Relaxed structures: Ti4Nb3

Films of Ti4Nb3 with (110) faces were cut to different thicknesses. Each has the bulk's composition, and bare surfaces. The in-plane lattice was held at the bulk's, and all atoms relaxed.

The (110) surface of Ti4Nb3 (I4/mmm), 4.6 Å film, relaxed in r2SCAN:
14
Lattice="4.6661 0 0 -2.3331 11.25 0 0 0 15.308" pbc="T T F"
Nb 0 4.885 6.544
Nb 2.333 6.365 6.544
Nb 2.333 0 6.559
Ti 0 1.51 6.617
Ti 2.333 9.74 6.617
Ti 2.333 3.251 6.717
Ti 0 7.999 6.717
Ti 0 3.251 8.591
Ti 2.333 7.999 8.591
Nb 0 0 8.749
Ti 2.333 1.51 8.691
Ti 0 9.74 8.691
Nb 2.333 4.885 8.764
Nb 0 6.365 8.764

The (110) surface of Ti4Nb3 (I4/mmm), 4.6 Å film, relaxed in PBEsol:
14
Lattice="4.6163 0 0 -2.3082 11.1193 0 0 0 15.308" pbc="T T F"
Nb 2.308 0 6.583
Ti 0 1.499 6.609
Nb 0 4.817 6.559
Nb 2.308 6.303 6.559
Ti 2.308 9.62 6.609
Ti 2.308 3.202 6.711
Ti 0 7.917 6.711
Ti 0 3.202 8.597
Ti 2.308 7.917 8.597
Nb 0 0 8.725
Ti 2.308 1.499 8.699
Nb 2.308 4.817 8.749
Nb 0 6.303 8.749
Ti 0 9.62 8.699

The (110) surface of Ti4Nb3 (I4/mmm), 4.6 Å film, relaxed in r2SCAN+D3(BJ):
14
Lattice="4.6336 0 0 -2.3168 11.1568 0 0 0 15.308" pbc="T T F"
Nb 2.317 0 6.531
Nb 0 4.838 6.54
Nb 2.317 6.319 6.54
Ti 0 1.493 6.611
Ti 2.317 9.663 6.611
Ti 2.317 3.211 6.704
Ti 0 7.946 6.704
Ti 0 3.211 8.604
Ti 2.317 7.946 8.604
Ti 2.317 1.493 8.697
Ti 0 9.663 8.697
Nb 0 0 8.777
Nb 2.317 4.838 8.768
Nb 0 6.319 8.768

The (110) surface of Ti4Nb3 (I4/mmm), 6.9 Å film, relaxed in r2SCAN:
21
Lattice="4.6661 0 0 -2.3331 11.25 0 0 0 17.616" pbc="T T F"
Nb 2.333 0 6.536
Nb 0 4.934 6.542
Nb 2.333 6.316 6.542
Ti 0 1.482 6.582
Ti 2.333 9.768 6.582
Ti 2.333 3.252 6.66
Ti 0 7.998 6.66
Nb 0 0 8.808
Ti 2.333 1.508 8.808
Ti 0 3.228 8.808
Nb 2.333 4.825 8.808
Nb 0 6.425 8.808
Ti 2.333 8.022 8.808
Ti 0 9.742 8.808
Ti 0 1.482 11.033
Ti 2.333 3.252 10.956
Ti 0 7.998 10.956
Ti 2.333 9.768 11.033
Nb 2.333 0 11.08
Nb 0 4.934 11.074
Nb 2.333 6.316 11.074

The (110) surface of Ti4Nb3 (I4/mmm), 6.9 Å film, relaxed in PBEsol:
21
Lattice="4.6163 0 0 -2.3082 11.1193 0 0 0 17.616" pbc="T T F"
Nb 2.308 0 6.603
Ti 0 1.488 6.592
Nb 0 4.855 6.566
Nb 2.308 6.265 6.566
Ti 2.308 9.632 6.592
Ti 2.308 3.214 6.653
Ti 0 7.905 6.653
Nb 0 0 8.808
Ti 2.308 1.518 8.808
Ti 0 3.183 8.808
Nb 2.308 4.768 8.808
Nb 0 6.352 8.808
Ti 2.308 7.937 8.808
Ti 0 9.601 8.808
Nb 2.308 0 11.013
Ti 0 1.488 11.024
Ti 2.308 3.214 10.963
Nb 0 4.855 11.05
Nb 2.308 6.265 11.05
Ti 0 7.905 10.963
Ti 2.308 9.632 11.024

The (110) surface of Ti4Nb3 (I4/mmm), 6.9 Å film, relaxed in r2SCAN+D3(BJ):
21
Lattice="4.6336 0 0 -2.3168 11.1568 0 0 0 17.616" pbc="T T F"
Nb 2.317 0 6.525
Nb 0 4.885 6.535
Nb 2.317 6.271 6.535
Ti 0 1.475 6.575
Ti 2.317 9.682 6.575
Ti 2.317 3.219 6.652
Ti 0 7.938 6.652
Nb 0 0 8.808
Ti 2.317 1.495 8.808
Ti 0 3.195 8.808
Nb 2.317 4.782 8.808
Nb 0 6.374 8.808
Ti 2.317 7.961 8.808
Ti 0 9.662 8.808
Ti 0 1.475 11.041
Ti 2.317 3.219 10.964
Ti 0 7.938 10.964
Ti 2.317 9.682 11.041
Nb 2.317 0 11.091
Nb 0 4.885 11.081
Nb 2.317 6.271 11.081

The (110) surface of Ti4Nb3 (I4/mmm), 9.2 Å film, relaxed in r2SCAN:
28
Lattice="4.6661 0 0 -2.3331 11.25 0 0 0 19.924" pbc="T T F"
Nb 2.333 0 6.52
Nb 0 4.933 6.54
Nb 2.333 6.317 6.54
Ti 0 1.494 6.59
Ti 2.333 3.263 6.623
Ti 0 7.987 6.623
Ti 2.333 9.756 6.59
Ti 2.333 1.53 8.715
Ti 0 3.232 8.681
Ti 2.333 8.018 8.681
Ti 0 9.72 8.715
Nb 2.333 4.831 8.823
Nb 0 6.419 8.823
Nb 0 0 8.866
Nb 2.333 0 11.058
Nb 0 4.831 11.101
Nb 2.333 6.419 11.101
Ti 0 1.53 11.209
Ti 2.333 3.232 11.243
Ti 0 8.018 11.243
Ti 2.333 9.72 11.209
Ti 2.333 1.494 13.334
Ti 0 3.263 13.301
Ti 2.333 7.987 13.301
Ti 0 9.756 13.334
Nb 0 0 13.404
Nb 2.333 4.933 13.384
Nb 0 6.317 13.384

The (110) surface of Ti4Nb3 (I4/mmm), 9.2 Å film, relaxed in PBEsol:
28
Lattice="4.6163 0 0 -2.3082 11.1193 0 0 0 19.924" pbc="T T F"
Nb 2.308 0 6.578
Ti 0 1.49 6.602
Ti 2.308 3.217 6.646
Nb 0 4.853 6.576
Nb 2.308 6.267 6.576
Ti 0 7.902 6.646
Ti 2.308 9.63 6.602
Ti 2.308 1.515 8.747
Ti 0 3.188 8.704
Ti 2.308 7.931 8.704
Ti 0 9.604 8.747
Nb 2.308 4.771 8.829
Nb 0 6.349 8.829
Nb 0 0 8.851
Nb 2.308 0 11.073
Nb 0 4.771 11.095
Nb 2.308 6.349 11.095
Ti 0 1.515 11.177
Ti 2.308 3.188 11.22
Ti 0 7.931 11.22
Ti 2.308 9.604 11.177
Nb 0 0 13.346
Ti 2.308 1.49 13.322
Ti 0 3.217 13.278
Nb 2.308 4.853 13.348
Nb 0 6.267 13.348
Ti 2.308 7.902 13.278
Ti 0 9.63 13.322

The (110) surface of Ti4Nb3 (I4/mmm), 9.2 Å film, relaxed in r2SCAN+D3(BJ):
28
Lattice="4.6336 0 0 -2.3168 11.1568 0 0 0 19.924" pbc="T T F"
Nb 2.317 0 6.52
Nb 0 4.884 6.536
Nb 2.317 6.273 6.536
Ti 0 1.487 6.587
Ti 2.317 3.227 6.621
Ti 0 7.93 6.621
Ti 2.317 9.67 6.587
Ti 2.317 1.52 8.725
Ti 0 3.202 8.689
Ti 2.317 7.955 8.689
Ti 0 9.637 8.725
Nb 2.317 4.788 8.825
Nb 0 6.368 8.825
Nb 0 0 8.866
Nb 2.317 0 11.058
Nb 0 4.788 11.099
Nb 2.317 6.368 11.099
Ti 0 1.52 11.199
Ti 2.317 3.202 11.235
Ti 0 7.955 11.235
Ti 2.317 9.637 11.199
Ti 2.317 1.487 13.337
Ti 0 3.227 13.303
Ti 2.317 7.93 13.303
Ti 0 9.67 13.337
Nb 0 0 13.404
Nb 2.317 4.884 13.388
Nb 0 6.273 13.388

The (110) surface of Ti4Nb3 (I4/mmm), 11.5 Å film, relaxed in r2SCAN:
35
Lattice="4.6661 0 0 -2.3331 11.25 0 0 0 22.232" pbc="T T F"
Nb 2.333 0 6.442
Nb 0 4.941 6.529
Nb 2.333 6.309 6.529
Ti 0 1.488 6.591
Ti 2.333 3.278 6.636
Ti 0 7.972 6.636
Ti 2.333 9.762 6.591
Ti 2.333 1.517 8.681
Ti 0 3.222 8.702
Ti 2.333 8.028 8.702
Ti 0 9.733 8.681
Nb 0 0 8.849
Nb 2.333 4.822 8.837
Nb 0 6.428 8.837
Nb 2.333 0 11.116
Ti 0 1.484 11.116
Ti 2.333 3.213 11.116
Nb 0 4.836 11.116
Nb 2.333 6.414 11.116
Ti 0 8.037 11.116
Ti 2.333 9.766 11.116
Nb 0 0 13.383
Nb 2.333 4.822 13.395
Nb 0 6.428 13.395
Ti 0 3.222 13.53
Ti 2.333 8.028 13.53
Ti 2.333 1.517 13.551
Ti 0 9.733 13.551
Ti 0 1.488 15.641
Ti 2.333 3.278 15.596
Ti 0 7.972 15.596
Ti 2.333 9.762 15.641
Nb 0 4.941 15.703
Nb 2.333 6.309 15.703
Nb 2.333 0 15.79

The (110) surface of Ti4Nb3 (I4/mmm), 11.5 Å film, relaxed in PBEsol:
35
Lattice="4.6163 0 0 -2.3082 11.1193 0 0 0 22.232" pbc="T T F"
Nb 2.308 0 6.534
Ti 0 1.477 6.61
Nb 0 4.859 6.575
Nb 2.308 6.261 6.575
Ti 2.308 9.643 6.61
Ti 2.308 3.224 6.666
Ti 0 7.895 6.666
Ti 2.308 1.507 8.737
Ti 0 3.178 8.722
Ti 2.308 7.941 8.722
Ti 0 9.612 8.737
Nb 2.308 4.765 8.841
Nb 0 6.354 8.841
Nb 0 0 8.856
Nb 2.308 0 11.116
Ti 0 1.487 11.116
Ti 2.308 3.19 11.116
Nb 0 4.781 11.116
Nb 2.308 6.339 11.116
Ti 0 7.93 11.116
Ti 2.308 9.632 11.116
Nb 0 0 13.376
Nb 2.308 4.765 13.391
Nb 0 6.354 13.391
Ti 2.308 1.507 13.495
Ti 0 3.178 13.51
Ti 2.308 7.941 13.51
Ti 0 9.612 13.495
Ti 0 1.477 15.622
Ti 2.308 3.224 15.566
Ti 0 7.895 15.566
Ti 2.308 9.643 15.622
Nb 2.308 0 15.698
Nb 0 4.859 15.657
Nb 2.308 6.261 15.657

The (110) surface of Ti4Nb3 (I4/mmm), 11.5 Å film, relaxed in r2SCAN+D3(BJ):
35
Lattice="4.6336 0 0 -2.3168 11.1568 0 0 0 22.232" pbc="T T F"
Nb 2.317 0 6.445
Nb 0 4.891 6.531
Nb 2.317 6.266 6.531
Ti 0 1.479 6.592
Ti 2.317 3.239 6.639
Ti 0 7.918 6.639
Ti 2.317 9.678 6.592
Ti 2.317 1.506 8.698
Ti 0 3.19 8.713
Ti 2.317 7.967 8.713
Ti 0 9.651 8.698
Nb 2.317 4.78 8.842
Nb 0 6.377 8.842
Nb 0 0 8.859
Nb 2.317 0 11.116
Ti 0 1.481 11.116
Ti 2.317 3.184 11.116
Nb 0 4.791 11.116
Nb 2.317 6.366 11.116
Ti 0 7.973 11.116
Ti 2.317 9.676 11.116
Nb 0 0 13.373
Nb 2.317 4.78 13.39
Nb 0 6.377 13.39
Ti 2.317 1.506 13.534
Ti 0 3.19 13.519
Ti 2.317 7.967 13.519
Ti 0 9.651 13.534
Ti 0 1.479 15.64
Ti 2.317 3.239 15.593
Ti 0 7.918 15.593
Ti 2.317 9.678 15.64
Nb 0 4.891 15.701
Nb 2.317 6.266 15.701
Nb 2.317 0 15.787
